Relaxed structures: In2GaAl2P5

A uniaxial stress strained In2GaAl2P5 along [1-100]. Positive strain is tensile. Indices refer to the conventional cell of the ordered crystal (R3m). The atoms and the rest of the lattice relaxed, so that the only stress is the imposed one.

In2GaAl2P5 (R3m), relaxed in r2SCAN:
{"group": "R3m", "cell": {"a": 3.988, "c": 48.965}, "sites": [["Al", "3a", 0, 0, 0.4001], ["Al", "3a", 0, 0, 0.5985], ["Ga", "3a", 0, 0, 0.2015], ["In", "3a", 0, 0, 0.8005], ["In", "3a", 0, 0, 0.9989], ["P", "3a", 0, 0, 0.1535], ["P", "3a", 0, 0, 0.352], ["P", "3a", 0, 0, 0.5501], ["P", "3a", 0, 0, 0.7483], ["P", "3a", 0, 0, 0.9467]]}

In2GaAl2P5 (R3m), relaxed in PBEsol:
{"group": "R3m", "cell": {"a": 3.977, "c": 48.776}, "sites": [["Al", "3a", 0, 0, 0.4002], ["Al", "3a", 0, 0, 0.5985], ["Ga", "3a", 0, 0, 0.2016], ["In", "3a", 0, 0, 0.8005], ["In", "3a", 0, 0, 0.9989], ["P", "3a", 0, 0, 0.1535], ["P", "3a", 0, 0, 0.3519], ["P", "3a", 0, 0, 0.55], ["P", "3a", 0, 0, 0.7483], ["P", "3a", 0, 0, 0.9467]]}

In2GaAl2P5 (R3m), +1.2% uniaxial strain along [1-100], relaxed in r2SCAN:
{"group": "Cm", "cell": {"a": 6.991, "b": 3.973, "c": 16.464, "beta": 98.42}, "sites": [["Al", "2a", 0.0996, 0.5, 0.7995], ["Al", "2a", 0.4012, 0, 0.2045], ["Ga", "2a", 0.2982, 0.5, 0.3953], ["In", "2a", 0.1985, 0, 0.5981], ["In", "2a", 0.4999, 0.5, 0.0031], ["P", "2a", 0.054, 0, 0.1602], ["P", "2a", 0.1485, 0.5, 0.9442], ["P", "2a", 0.2525, 0, 0.7553], ["P", "2a", 0.3472, 0.5, 0.5397], ["P", "2a", 0.4504, 0, 0.35]]}

In2GaAl2P5 (R3m), +1.2% uniaxial strain along [1-100], relaxed in PBEsol:
{"group": "Cm", "cell": {"a": 6.972, "b": 3.962, "c": 16.399, "beta": 98.44}, "sites": [["Al", "2a", 0.0995, 0.5, 0.7993], ["Al", "2a", 0.4011, 0, 0.2043], ["Ga", "2a", 0.298, 0.5, 0.3952], ["In", "2a", 0.1985, 0, 0.5982], ["In", "2a", 0.4999, 0.5, 0.0032], ["P", "2a", 0.054, 0, 0.16], ["P", "2a", 0.1486, 0.5, 0.9444], ["P", "2a", 0.2525, 0, 0.7552], ["P", "2a", 0.3473, 0.5, 0.5399], ["P", "2a", 0.4505, 0, 0.3502]]}

In2GaAl2P5 (R3m), +2.4% uniaxial strain along [1-100], relaxed in r2SCAN:
{"group": "Cm", "cell": {"a": 7.074, "b": 3.959, "c": 16.443, "beta": 98.79}, "sites": [["Al", "2a", 0.0994, 0.5, 0.7994], ["Al", "2a", 0.4009, 0, 0.2043], ["Ga", "2a", 0.298, 0.5, 0.3952], ["In", "2a", 0.1975, 0, 0.5979], ["In", "2a", 0.4987, 0.5, 0.0028], ["P", "2a", 0.0546, 0, 0.1603], ["P", "2a", 0.149, 0.5, 0.9444], ["P", "2a", 0.2531, 0, 0.7555], ["P", "2a", 0.3479, 0.5, 0.54], ["P", "2a", 0.4509, 0, 0.3501]]}

In2GaAl2P5 (R3m), +2.4% uniaxial strain along [1-100], relaxed in PBEsol:
{"group": "Cm", "cell": {"a": 7.055, "b": 3.947, "c": 16.376, "beta": 98.83}, "sites": [["Al", "2a", 0.0991, 0.5, 0.7992], ["Al", "2a", 0.4007, 0, 0.2041], ["Ga", "2a", 0.2978, 0.5, 0.3951], ["In", "2a", 0.1976, 0, 0.598], ["In", "2a", 0.4988, 0.5, 0.0029], ["P", "2a", 0.0547, 0, 0.1602], ["P", "2a", 0.1491, 0.5, 0.9447], ["P", "2a", 0.2532, 0, 0.7555], ["P", "2a", 0.3481, 0.5, 0.5402], ["P", "2a", 0.451, 0, 0.3503]]}

In2GaAl2P5 (R3m), +3.6% uniaxial strain along [1-100], relaxed in r2SCAN:
{"group": "Cm", "cell": {"a": 7.157, "b": 3.946, "c": 16.42, "beta": 99.13}, "sites": [["Al", "2a", 0.0993, 0.5, 0.7993], ["Al", "2a", 0.4007, 0, 0.2041], ["Ga", "2a", 0.298, 0.5, 0.3952], ["In", "2a", 0.1965, 0, 0.5977], ["In", "2a", 0.4975, 0.5, 0.0025], ["P", "2a", 0.0551, 0, 0.1604], ["P", "2a", 0.1494, 0.5, 0.9447], ["P", "2a", 0.2538, 0, 0.7557], ["P", "2a", 0.3485, 0.5, 0.5403], ["P", "2a", 0.4513, 0, 0.3502]]}

In2GaAl2P5 (R3m), +3.6% uniaxial strain along [1-100], relaxed in PBEsol:
{"group": "Cm", "cell": {"a": 7.137, "b": 3.933, "c": 16.352, "beta": 99.18}, "sites": [["Al", "2a", 0.099, 0.5, 0.799], ["Al", "2a", 0.4005, 0, 0.2039], ["Ga", "2a", 0.2976, 0.5, 0.395], ["In", "2a", 0.1965, 0, 0.5977], ["In", "2a", 0.4975, 0.5, 0.0025], ["P", "2a", 0.0553, 0, 0.1604], ["P", "2a", 0.1495, 0.5, 0.9449], ["P", "2a", 0.2539, 0, 0.7557], ["P", "2a", 0.3486, 0.5, 0.5405], ["P", "2a", 0.4515, 0, 0.3505]]}

In2GaAl2P5 (R3m), +3.6% uniaxial strain along [1-100], other dimensions held, relaxed in r2SCAN:
{"group": "Cm", "cell": {"a": 7.157, "b": 3.988, "c": 16.495, "beta": 98.32}, "sites": [["Al", "2a", 0.0996, 0.5, 0.7995], ["Al", "2a", 0.4014, 0, 0.2042], ["Ga", "2a", 0.2981, 0.5, 0.3954], ["In", "2a", 0.196, 0, 0.5976], ["In", "2a", 0.4976, 0.5, 0.0024], ["P", "2a", 0.0554, 0, 0.1602], ["P", "2a", 0.1492, 0.5, 0.9447], ["P", "2a", 0.2537, 0, 0.7555], ["P", "2a", 0.3478, 0.5, 0.5404], ["P", "2a", 0.4512, 0, 0.3501]]}

In2GaAl2P5 (R3m), +3.6% uniaxial strain along [1-100], other dimensions held, relaxed in PBEsol:
{"group": "Cm", "cell": {"a": 7.137, "b": 3.977, "c": 16.432, "beta": 98.32}, "sites": [["Al", "2a", 0.0993, 0.5, 0.7993], ["Al", "2a", 0.4012, 0, 0.204], ["Ga", "2a", 0.2978, 0.5, 0.3952], ["In", "2a", 0.196, 0, 0.5977], ["In", "2a", 0.4977, 0.5, 0.0024], ["P", "2a", 0.0556, 0, 0.1601], ["P", "2a", 0.1494, 0.5, 0.9449], ["P", "2a", 0.2538, 0, 0.7555], ["P", "2a", 0.3479, 0.5, 0.5405], ["P", "2a", 0.4514, 0, 0.3504]]}
